Relaxed structures: MgSO4

Films of MgSO4 were cut with (100) or (110) faces. Each has the bulk's composition, and bare surfaces. Indices refer to the conventional cell of the ordered crystal (I41/amd). The in-plane lattice was held at the bulk's, and all atoms relaxed.

MgSO4 (I41/amd), relaxed in HSE06:
{"group": "I4_1/amd", "origin": 2, "cell": {"a": 6.606, "c": 5.666}, "sites": [["Mg", "4b", 0, 0.25, 0.375], ["O", "16h", 0, 0.0745, 0.7148], ["S", "4a", 0, 0.25, 0.875]]}

MgSO4 (I41/amd), relaxed in PBEsol:
{"group": "I4_1/amd", "origin": 2, "cell": {"a": 6.585, "c": 5.684}, "sites": [["Mg", "4b", 0, 0.25, 0.375], ["O", "16h", 0, 0.0725, 0.7135], ["S", "4a", 0, 0.25, 0.875]]}

MgSO4 (I41/amd), relaxed in r2SCAN:
{"group": "I4_1/amd", "origin": 2, "cell": {"a": 6.551, "c": 5.694}, "sites": [["Mg", "4b", 0, 0.25, 0.375], ["O", "16h", 0, 0.0723, 0.715], ["S", "4a", 0, 0.25, 0.875]]}

The (100) surface of MgSO4 (I41/amd), 9.9 Å film, relaxed in HSE06:
36
Lattice="6.6088 0 0 0 5.6645 0 0 0 21.9241" pbc="T T F"
O 3.304 4.757 6.475
O 0 5.156 6.475
S 3.304 0.033 7.577
O 2.153 0.97 7.571
O 4.455 0.97 7.571
O 1.151 3.278 7.571
O 5.458 3.278 7.571
S 0 4.215 7.577
Mg 0 1.302 7.782
Mg 3.304 2.947 7.782
O 3.304 4.844 8.805
O 0 5.069 8.805
O 0 1.899 9.806
O 3.304 2.349 9.806
O 2.144 0.532 10.962
O 4.465 0.532 10.962
S 3.304 1.436 10.962
S 0 2.812 10.962
O 1.161 3.716 10.962
O 5.448 3.716 10.962
Mg 3.304 4.302 10.962
Mg 0 5.611 10.962
O 0 1.899 12.118
O 3.304 2.349 12.118
O 3.304 4.844 13.119
O 0 5.069 13.119
Mg 0 1.302 14.143
Mg 3.304 2.947 14.143
S 3.304 0.033 14.347
S 0 4.215 14.347
O 2.153 0.97 14.353
O 4.455 0.97 14.353
O 1.151 3.278 14.353
O 5.458 3.278 14.353
O 3.304 4.757 15.449
O 0 5.156 15.449

The (100) surface of MgSO4 (I41/amd), 9.9 Å film, relaxed in PBEsol:
36
Lattice="6.585 0 0 0 5.684 0 0 0 21.9241" pbc="T T F"
O 3.293 4.769 6.466
O 0 5.178 6.466
S 3.293 0.031 7.582
O 2.134 0.983 7.576
O 4.451 0.983 7.576
O 1.159 3.28 7.576
O 5.426 3.28 7.576
S 0 4.232 7.582
Mg 0 1.311 7.784
Mg 3.293 2.952 7.784
O 3.293 4.852 8.821
O 0 5.095 8.821
O 0 1.902 9.797
O 3.293 2.361 9.797
O 2.122 0.524 10.962
O 4.463 0.524 10.962
S 3.293 1.438 10.962
S 0 2.825 10.962
O 1.171 3.739 10.962
O 5.414 3.739 10.962
Mg 3.293 4.312 10.962
Mg 0 5.635 10.962
O 0 1.902 12.127
O 3.293 2.361 12.127
O 3.293 4.852 13.103
O 0 5.095 13.103
Mg 0 1.311 14.14
Mg 3.293 2.952 14.14
S 3.293 0.031 14.342
O 2.134 0.983 14.348
O 4.451 0.983 14.348
O 1.159 3.28 14.348
O 5.426 3.28 14.348
S 0 4.232 14.342
O 3.293 4.769 15.458
O 0 5.178 15.458

The (100) surface of MgSO4 (I41/amd), 9.9 Å film, relaxed in r2SCAN:
36
Lattice="6.552 0 0 0 5.6938 0 0 0 21.9241" pbc="T T F"
O 3.276 4.79 6.486
O 0 5.174 6.486
S 3.276 0.032 7.598
O 2.121 0.976 7.597
O 4.431 0.976 7.597
O 1.155 3.295 7.597
O 5.397 3.295 7.597
S 0 4.238 7.598
Mg 0 1.308 7.801
Mg 3.276 2.963 7.801
O 3.276 4.865 8.83
O 0 5.099 8.83
O 0 1.916 9.802
O 3.276 2.355 9.802
O 2.11 0.532 10.962
O 4.442 0.532 10.962
S 3.276 1.439 10.962
S 0 2.831 10.962
O 1.166 3.739 10.962
O 5.386 3.739 10.962
Mg 3.276 4.321 10.962
Mg 0 5.643 10.962
O 0 1.916 12.123
O 3.276 2.355 12.123
O 3.276 4.865 13.094
O 0 5.099 13.094
Mg 0 1.308 14.123
Mg 3.276 2.963 14.123
S 3.276 0.032 14.326
O 2.121 0.976 14.327
O 4.431 0.976 14.327
O 1.155 3.295 14.327
O 5.397 3.295 14.327
S 0 4.238 14.326
O 3.276 4.79 15.438
O 0 5.174 15.438

The (110) surface of MgSO4 (I41/amd), 11.6 Å film, relaxed in HSE06:
30
Lattice="5.4644 -0.0165 0 -2.5138 4.8518 0 0 0 23.9672" pbc="T T F"
O 4.277 1.174 6.427
O -1.326 3.662 6.427
S -1.257 2.426 7.21
Mg 2.732 -0.008 7.512
O 2.994 2.164 8.064
O -0.044 2.672 8.064
O 1.184 0.317 8.851
O 1.767 4.518 8.851
Mg 1.475 2.418 9.597
S 0 0 9.669
O -0.209 1.206 10.479
O 3.159 3.629 10.479
O 2.509 1.193 11.16
O 0.442 3.643 11.16
S 2.732 -0.008 11.984
Mg -1.257 2.426 11.984
O 3.902 0.342 12.807
O -0.952 4.493 12.807
O 0.307 2.051 13.488
O 2.644 2.784 13.488
S 1.475 2.418 14.298
Mg 0 0 14.37
O 1.734 1.22 15.116
O 1.216 3.616 15.116
O 4.544 1.218 15.903
O -1.593 3.617 15.903
Mg 2.732 -0.008 16.456
S -1.257 2.426 16.757
O 3.077 1.906 17.54
O -0.126 2.93 17.54

The (110) surface of MgSO4 (I41/amd), 11.6 Å film, relaxed in PBEsol:
30
Lattice="5.4551 0.0005 0 -2.4944 4.8514 0 0 0 23.9672" pbc="T T F"
O 4.285 1.179 6.428
O -1.324 3.673 6.428
S -1.247 2.426 7.219
Mg 2.728 0 7.512
O 2.982 2.169 8.08
O -0.021 2.683 8.08
O 1.194 0.324 8.855
O 1.767 4.528 8.855
Mg 1.48 2.426 9.611
S 0 0 9.68
O -0.21 1.219 10.496
O 3.171 3.633 10.496
O 2.503 1.214 11.153
O 0.457 3.638 11.153
S 2.728 0 11.984
Mg -1.247 2.426 11.984
O 3.909 0.356 12.814
O -0.949 4.496 12.814
O 0.3 2.055 13.471
O 2.661 2.797 13.471
S 1.48 2.426 14.288
Mg 0 0 14.356
O 1.738 1.216 15.112
O 1.223 3.636 15.112
O 4.539 1.218 15.887
O -1.579 3.634 15.887
Mg 2.728 0 16.455
S -1.247 2.426 16.748
O 3.063 1.924 17.539
O -0.103 2.928 17.539

The (110) surface of MgSO4 (I41/amd), 11.6 Å film, relaxed in r2SCAN:
30
Lattice="5.4377 0.0169 0 -2.4719 4.8435 0 0 0 23.9672" pbc="T T F"
O 4.283 1.199 6.455
O -1.317 3.662 6.455
S -1.236 2.422 7.241
Mg 2.719 0.008 7.533
O 2.984 2.181 8.099
O -0.018 2.679 8.099
O 1.187 0.32 8.871
O 1.779 4.541 8.871
Mg 1.483 2.43 9.624
S 0 0 9.691
O -0.211 1.211 10.504
O 3.177 3.649 10.504
O 2.494 1.214 11.157
O 0.472 3.646 11.157
S 2.719 0.008 11.984
Mg -1.236 2.422 11.984
O 3.894 0.36 12.81
O -0.928 4.501 12.81
O 0.309 2.064 13.463
O 2.657 2.796 13.463
Mg 0 0 14.343
S 1.483 2.43 14.276
O 1.742 1.228 15.096
O 1.224 3.632 15.096
O 4.53 1.238 15.868
O -1.564 3.623 15.868
Mg 2.719 0.008 16.434
S -1.236 2.422 16.727
O 3.062 1.944 17.512
O -0.096 2.916 17.512
